Relaxed structures: CNH6F

Biaxial strain was applied to CNH6F in the (0001) plane. Positive strain is tensile. The atoms and the rest of the lattice relaxed, so that the only stress is the imposed one.

CNH6F (R3m), relaxed in LDA (VASP):
{"group": "R3m", "cell": {"a": 4.324, "c": 12.675}, "sites": [["C", "3a", 0, 0, 0.9994], ["F", "3a", 0, 0, 0.5092], ["H", "9b", 0.0655, 0.5328, 0.8104], ["H", "9b", 0.1953, 0.3907, 0.6353], ["N", "3a", 0, 0, 0.115]]}

CNH6F (R3m), +0.5% biaxial strain in the (0001) plane, relaxed in HSE06+D3 (VASP) (doubtful: two programs disagree under rVV10):
{"group": "R3m", "cell": {"a": 4.39, "c": 13.271}, "sites": [["C", "3a", 0, 0, 0.0023], ["F", "3a", 0, 0, 0.5033], ["H", "9b", 0.0744, 0.5372, 0.8066], ["H", "9b", 0.1989, 0.3979, 0.6407], ["N", "3a", 0, 0, 0.1132]]}

CNH6F (R3m), +0.5% biaxial strain in the (0001) plane, relaxed in rVV10 (our DFT code) (doubtful: two programs disagree under rVV10):
{"group": "R3m", "cell": {"a": 4.457, "c": 13.122}, "sites": [["C", "3a", 0, 0, 0.9996], ["F", "3a", 0, 0, 0.4942], ["H", "9b", 0.0662, 0.5331, 0.6946], ["H", "9b", 0.2045, 0.409, 0.5253], ["N", "3a", 0, 0, 0.8857]]}

CNH6F (R3m), +0.5% biaxial strain in the (0001) plane, relaxed in r2SCAN+D3(BJ) (our DFT code) (doubtful: two programs disagree under rVV10):
{"group": "R3m", "cell": {"a": 4.438, "c": 12.928}, "sites": [["C", "3a", 0, 0, 0.9991], ["F", "3a", 0, 0, 0.4984], ["H", "9b", 0.067, 0.5335, 0.6944], ["H", "9b", 0.2048, 0.4096, 0.5246], ["N", "3a", 0, 0, 0.8847]]}

CNH6F (R3m), +0.5% biaxial strain in the (0001) plane, relaxed in LDA (VASP):
{"group": "R3m", "cell": {"a": 4.345, "c": 12.57}, "sites": [["C", "3a", 0, 0, 0.0009], ["F", "3a", 0, 0, 0.4916], ["H", "9b", 0.0586, 0.5293, 0.6985], ["H", "9b", 0.1999, 0.3998, 0.5223], ["N", "3a", 0, 0, 0.8843]]}

CNH6F (R3m), +0.5% biaxial strain in the (0001) plane, relaxed in PBEsol+D3(BJ) (SIESTA):
{"group": "R3m", "cell": {"a": 4.369, "c": 13.121}, "sites": [["C", "3a", 0, 0, 0.0012], ["F", "3a", 0, 0, 0.5075], ["H", "9b", 0.0644, 0.5322, 0.8084], ["H", "9b", 0.194, 0.3879, 0.6376], ["N", "3a", 0, 0, 0.114]]}

CNH6F (R3m), +1% biaxial strain in the (0001) plane, relaxed in HSE06+D3 (VASP) (doubtful: two programs disagree under rVV10):
{"group": "R3m", "cell": {"a": 4.412, "c": 13.181}, "sites": [["C", "3a", 0, 0, 0.0021], ["F", "3a", 0, 0, 0.5024], ["H", "9b", 0.0754, 0.5377, 0.8071], ["H", "9b", 0.1996, 0.3991, 0.6404], ["N", "3a", 0, 0, 0.1138]]}

CNH6F (R3m), +1% biaxial strain in the (0001) plane, relaxed in rVV10 (our DFT code) (doubtful: two programs disagree under rVV10):
{"group": "R3m", "cell": {"a": 4.479, "c": 13.022}, "sites": [["C", "3a", 0, 0, 0.0001], ["F", "3a", 0, 0, 0.505], ["H", "9b", 0.0767, 0.5384, 0.8087], ["H", "9b", 0.2004, 0.4008, 0.6383], ["N", "3a", 0, 0, 0.1149]]}

CNH6F (R3m), +1% biaxial strain in the (0001) plane, relaxed in r2SCAN+D3(BJ) (our DFT code) (doubtful: two programs disagree under rVV10):
{"group": "R3m", "cell": {"a": 4.46, "c": 12.833}, "sites": [["C", "3a", 0, 0, 0.9994], ["F", "3a", 0, 0, 0.4992], ["H", "9b", 0.0682, 0.5341, 0.6948], ["H", "9b", 0.2053, 0.4106, 0.524], ["N", "3a", 0, 0, 0.8841]]}

CNH6F (R3m), +1% biaxial strain in the (0001) plane, relaxed in LDA (VASP):
{"group": "R3m", "cell": {"a": 4.367, "c": 12.463}, "sites": [["C", "3a", 0, 0, 0.9988], ["F", "3a", 0, 0, 0.5076], ["H", "9b", 0.0675, 0.5338, 0.8117], ["H", "9b", 0.1966, 0.3932, 0.6343], ["N", "3a", 0, 0, 0.1164]]}

CNH6F (R3m), +1% biaxial strain in the (0001) plane, relaxed in PBEsol+D3(BJ) (SIESTA):
{"group": "R3m", "cell": {"a": 4.39, "c": 13.028}, "sites": [["C", "3a", 0, 0, 0.9991], ["F", "3a", 0, 0, 0.4932], ["H", "9b", 0.0559, 0.5279, 0.6961], ["H", "9b", 0.1993, 0.3987, 0.5244], ["N", "3a", 0, 0, 0.8855]]}

CNH6F (R3m), +1.5% biaxial strain in the (0001) plane, relaxed in HSE06+D3 (VASP) (doubtful: two programs disagree under rVV10):
{"group": "R3m", "cell": {"a": 4.433, "c": 13.094}, "sites": [["C", "3a", 0, 0, 0.9981], ["F", "3a", 0, 0, 0.4984], ["H", "9b", 0.067, 0.5335, 0.6933], ["H", "9b", 0.2049, 0.4097, 0.5257], ["N", "3a", 0, 0, 0.8857]]}

CNH6F (R3m), +1.5% biaxial strain in the (0001) plane, relaxed in rVV10 (our DFT code) (doubtful: two programs disagree under rVV10):
{"group": "R3m", "cell": {"a": 4.501, "c": 12.926}, "sites": [["C", "3a", 0, 0, 0.0001], ["F", "3a", 0, 0, 0.4957], ["H", "9b", 0.0687, 0.5343, 0.6955], ["H", "9b", 0.2056, 0.4111, 0.5241], ["N", "3a", 0, 0, 0.8846]]}

CNH6F (R3m), +1.5% biaxial strain in the (0001) plane, relaxed in r2SCAN+D3(BJ) (our DFT code) (doubtful: two programs disagree under rVV10):
{"group": "R3m", "cell": {"a": 4.482, "c": 12.737}, "sites": [["C", "3a", 0, 0, 0.9997], ["F", "3a", 0, 0, 0.5001], ["H", "9b", 0.0694, 0.5347, 0.6952], ["H", "9b", 0.2058, 0.4117, 0.5234], ["N", "3a", 0, 0, 0.8835]]}

CNH6F (R3m), +1.5% biaxial strain in the (0001) plane, relaxed in LDA (VASP):
{"group": "R3m", "cell": {"a": 4.389, "c": 12.358}, "sites": [["C", "3a", 0, 0, 0.0016], ["F", "3a", 0, 0, 0.4931], ["H", "9b", 0.0611, 0.5305, 0.6996], ["H", "9b", 0.2009, 0.4018, 0.5209], ["N", "3a", 0, 0, 0.883]]}

CNH6F (R3m), +1.5% biaxial strain in the (0001) plane, relaxed in PBEsol+D3(BJ) (SIESTA):
{"group": "R3m", "cell": {"a": 4.412, "c": 12.926}, "sites": [["C", "3a", 0, 0, 0.9994], ["F", "3a", 0, 0, 0.4938], ["H", "9b", 0.0571, 0.5286, 0.6966], ["H", "9b", 0.1999, 0.3997, 0.5238], ["N", "3a", 0, 0, 0.8848]]}

CNH6F (R3m), +1.5% biaxial strain in the (0001) plane, other dimensions held, relaxed in HSE06+D3 (VASP) (doubtful: two programs disagree under rVV10):
{"group": "R3m", "cell": {"a": 4.433, "c": 13.352}, "sites": [["C", "3a", 0, 0, 0.997], ["F", "3a", 0, 0, 0.499], ["H", "9b", 0.0671, 0.5335, 0.6918], ["H", "9b", 0.2049, 0.4098, 0.5271], ["N", "3a", 0, 0, 0.8867]]}

CNH6F (R3m), +1.5% biaxial strain in the (0001) plane, other dimensions held, relaxed in rVV10 (our DFT code) (doubtful: two programs disagree under rVV10):
{"group": "R3m", "cell": {"a": 4.501, "c": 13.217}, "sites": [["C", "3a", 0, 0, 0.9989], ["F", "3a", 0, 0, 0.4964], ["H", "9b", 0.0688, 0.5344, 0.6937], ["H", "9b", 0.2056, 0.4112, 0.5257], ["N", "3a", 0, 0, 0.8858]]}

CNH6F (R3m), +1.5% biaxial strain in the (0001) plane, other dimensions held, relaxed in r2SCAN+D3(BJ) (our DFT code) (doubtful: two programs disagree under rVV10):
{"group": "R3m", "cell": {"a": 4.482, "c": 13.028}, "sites": [["C", "3a", 0, 0, 0.9984], ["F", "3a", 0, 0, 0.5005], ["H", "9b", 0.0695, 0.5347, 0.6934], ["H", "9b", 0.2059, 0.4117, 0.5251], ["N", "3a", 0, 0, 0.8847]]}

CNH6F (R3m), +1.5% biaxial strain in the (0001) plane, other dimensions held, relaxed in LDA (VASP):
{"group": "R3m", "cell": {"a": 4.389, "c": 12.676}, "sites": [["C", "3a", 0, 0, 0.0002], ["F", "3a", 0, 0, 0.4935], ["H", "9b", 0.0612, 0.5306, 0.6976], ["H", "9b", 0.2009, 0.4019, 0.5228], ["N", "3a", 0, 0, 0.8844]]}

CNH6F (R3m), +1.5% biaxial strain in the (0001) plane, other dimensions held, relaxed in PBEsol+D3(BJ) (SIESTA):
{"group": "R3m", "cell": {"a": 4.412, "c": 13.224}, "sites": [["C", "3a", 0, 0, 0.998], ["F", "3a", 0, 0, 0.4949], ["H", "9b", 0.0572, 0.5286, 0.6947], ["H", "9b", 0.1998, 0.3996, 0.5254], ["N", "3a", 0, 0, 0.886]]}
